Relaxed structures: Ni2Ge

In Ni2Ge, one Ni atom in 24 (11-fold site) was replaced by Fe or Pd. All runs used one cell of 36 atoms, in which the atoms and the lattice relaxed.

Ni2Ge (P63/mmc), relaxed in LDA (our DFT code):
{"group": "P6_3/mmc", "cell": {"a": 3.932, "c": 4.961}, "sites": [["Ge", "2d", "1/3", "2/3", 0.75], ["Ni", "2a", 0, 0, 0], ["Ni", "2c", "1/3", "2/3", 0.25]]}

Ni2Ge (P63/mmc), relaxed in HISS (our DFT code):
{"group": "P6_3/mmc", "cell": {"a": 3.938, "c": 5.022}, "sites": [["Ge", "2d", "1/3", "2/3", 0.75], ["Ni", "2a", 0, 0, 0], ["Ni", "2c", "1/3", "2/3", 0.25]]}

Fe substituting for Ni (11-fold site) in Ni2Ge (P63/mmc), 1 in 24, spin-polarized, relaxed in r2SCAN (our DFT code):
{"group": "P-62m", "cell": {"a": 6.907, "c": 10.062}, "sites": [["Fe", "1b", 0, 0, 0.5], ["Ge", "2e", 0, 0, 0.2502], ["Ge", "3f", 0, 0.6665, 0], ["Ge", "3g", 0, 0.6631, 0.5], ["Ge", "4h", "1/3", "2/3", 0.2501], ["Ni", "1a", 0, 0, 0], ["Ni", "2c", "1/3", "2/3", 0], ["Ni", "2d", "1/3", "2/3", 0.5], ["Ni", "6i", 0, 0.3336, 0.125], ["Ni", "6i", 0, 0.3376, 0.3746], ["Ni", "6i", 0, 0.668, 0.25]]}

Fe substituting for Ni (11-fold site) in Ni2Ge (P63/mmc), 1 in 24, spin-polarized, relaxed in PBEsol (VASP):
{"group": "P-62m", "cell": {"a": 6.89, "c": 10.017}, "sites": [["Fe", "1b", 0, 0, 0.5], ["Ge", "2e", 0, 0, 0.253], ["Ge", "3f", 0, 0.6668, 0], ["Ge", "3g", 0, 0.6666, 0.5], ["Ge", "4h", "1/3", "2/3", 0.25], ["Ni", "1a", 0, 0, 0], ["Ni", "2c", "1/3", "2/3", 0], ["Ni", "2d", "1/3", "2/3", 0.5], ["Ni", "6i", 0, 0.3325, 0.1251], ["Ni", "6i", 0, 0.338, 0.375], ["Ni", "6i", 0, 0.6674, 0.2495]]}

Fe substituting for Ni (11-fold site) in Ni2Ge (P63/mmc), 1 in 24, spin-polarized, relaxed in LDA (our DFT code) (doubtful):
{"group": "P-62m", "cell": {"a": 6.816, "c": 9.91}, "sites": [["Fe", "1b", 0, 0, 0.5], ["Ge", "2e", 0, 0, 0.2541], ["Ge", "3f", 0, 0.667, 0], ["Ge", "3g", 0, 0.6675, 0.5], ["Ge", "4h", "1/3", "2/3", 0.2499], ["Ni", "1a", 0, 0, 0], ["Ni", "2c", "1/3", "2/3", 0], ["Ni", "2d", "1/3", "2/3", 0.5], ["Ni", "6i", 0, 0.3321, 0.1252], ["Ni", "6i", 0, 0.3385, 0.375], ["Ni", "6i", 0, 0.6672, 0.2493]]}

Fe substituting for Ni (11-fold site) in Ni2Ge (P63/mmc), 1 in 24, spin-polarized, relaxed in HSE06 (our DFT code):
{"group": "P-62m", "cell": {"a": 6.892, "c": 10.089}, "sites": [["Fe", "1b", 0, 0, 0.5], ["Ge", "2e", 0, 0, 0.2469], ["Ge", "3f", 0, 0.334, 0], ["Ge", "3g", 0, 0.3411, 0.5], ["Ge", "4h", "1/3", "2/3", 0.2499], ["Ni", "1a", 0, 0, 0], ["Ni", "2c", "1/3", "2/3", 0], ["Ni", "2d", "1/3", "2/3", 0.5], ["Ni", "6i", 0, 0.3316, 0.2504], ["Ni", "6i", 0, 0.6635, 0.3746], ["Ni", "6i", 0, 0.6657, 0.1251]]}

Fe substituting for Ni (11-fold site) in Ni2Ge (P63/mmc), 1 in 24, spin-polarized, relaxed in HISS (our DFT code):
{"group": "P-62m", "cell": {"a": 6.847, "c": 10.044}, "sites": [["Fe", "1a", 0, 0, 0], ["Ge", "2e", 0, 0, 0.2545], ["Ge", "3f", 0, 0.3423, 0], ["Ge", "3g", 0, 0.3341, 0.5], ["Ge", "4h", "1/3", "2/3", 0.2501], ["Ni", "1b", 0, 0, 0.5], ["Ni", "2c", "1/3", "2/3", 0], ["Ni", "2d", "1/3", "2/3", 0.5], ["Ni", "6i", 0, 0.3314, 0.2495], ["Ni", "6i", 0, 0.6637, 0.1255], ["Ni", "6i", 0, 0.6654, 0.3749]]}

Pd substituting for Ni (11-fold site) in Ni2Ge (P63/mmc), 1 in 24, relaxed in r2SCAN (our DFT code):
{"group": "P-62m", "cell": {"a": 6.928, "c": 10.115}, "sites": [["Ge", "2e", 0, 0, 0.2415], ["Ge", "3f", 0, 0.666, 0], ["Ge", "3g", 0, 0.6537, 0.5], ["Ge", "4h", "1/3", "2/3", 0.2491], ["Ni", "1a", 0, 0, 0], ["Ni", "2c", "1/3", "2/3", 0], ["Ni", "2d", "1/3", "2/3", 0.5], ["Ni", "6i", 0, 0.3335, 0.1244], ["Ni", "6i", 0, 0.342, 0.3727], ["Ni", "6i", 0, 0.6686, 0.2499], ["Pd", "1b", 0, 0, 0.5]]}

Pd substituting for Ni (11-fold site) in Ni2Ge (P63/mmc), 1 in 24, relaxed in PBEsol (VASP):
{"group": "P-62m", "cell": {"a": 6.918, "c": 10.068}, "sites": [["Ge", "2e", 0, 0, 0.242], ["Ge", "3f", 0, 0.334, 0], ["Ge", "3g", 0, 0.3459, 0.5], ["Ge", "4h", "1/3", "2/3", 0.2491], ["Ni", "1a", 0, 0, 0], ["Ni", "2c", "1/3", "2/3", 0], ["Ni", "2d", "1/3", "2/3", 0.5], ["Ni", "6i", 0, 0.3316, 0.2499], ["Ni", "6i", 0, 0.6585, 0.3728], ["Ni", "6i", 0, 0.6666, 0.1244], ["Pd", "1b", 0, 0, 0.5]]}

Pd substituting for Ni (11-fold site) in Ni2Ge (P63/mmc), 1 in 24, relaxed in LDA (our DFT code):
{"group": "P-62m", "cell": {"a": 6.847, "c": 9.963}, "sites": [["Ge", "2e", 0, 0, 0.2418], ["Ge", "3f", 0, 0.3341, 0], ["Ge", "3g", 0, 0.3463, 0.5], ["Ge", "4h", "1/3", "2/3", 0.2491], ["Ni", "1a", 0, 0, 0], ["Ni", "2c", "1/3", "2/3", 0], ["Ni", "2d", "1/3", "2/3", 0.5], ["Ni", "6i", 0, 0.3315, 0.2499], ["Ni", "6i", 0, 0.6582, 0.3727], ["Ni", "6i", 0, 0.6666, 0.1244], ["Pd", "1b", 0, 0, 0.5]]}

Pd substituting for Ni (11-fold site) in Ni2Ge (P63/mmc), 1 in 24, relaxed in HSE06 (our DFT code):
{"group": "P-62m", "cell": {"a": 6.903, "c": 10.141}, "sites": [["Ge", "2e", 0, 0, 0.2586], ["Ge", "3f", 0, 0.6534, 0], ["Ge", "3g", 0, 0.6659, 0.5], ["Ge", "4h", "1/3", "2/3", 0.251], ["Ni", "1b", 0, 0, 0.5], ["Ni", "2c", "1/3", "2/3", 0], ["Ni", "2d", "1/3", "2/3", 0.5], ["Ni", "6i", 0, 0.3333, 0.3756], ["Ni", "6i", 0, 0.3418, 0.1272], ["Ni", "6i", 0, 0.6684, 0.25], ["Pd", "1a", 0, 0, 0]]}

Pd substituting for Ni (11-fold site) in Ni2Ge (P63/mmc), 1 in 24, relaxed in HISS (our DFT code):
{"group": "P-62m", "cell": {"a": 6.858, "c": 10.088}, "sites": [["Ge", "2e", 0, 0, 0.259], ["Ge", "3f", 0, 0.3471, 0], ["Ge", "3g", 0, 0.3341, 0.5], ["Ge", "4h", "1/3", "2/3", 0.251], ["Ni", "1b", 0, 0, 0.5], ["Ni", "2c", "1/3", "2/3", 0], ["Ni", "2d", "1/3", "2/3", 0.5], ["Ni", "6i", 0, 0.3315, 0.25], ["Ni", "6i", 0, 0.6581, 0.1272], ["Ni", "6i", 0, 0.6667, 0.3756], ["Pd", "1a", 0, 0, 0]]}
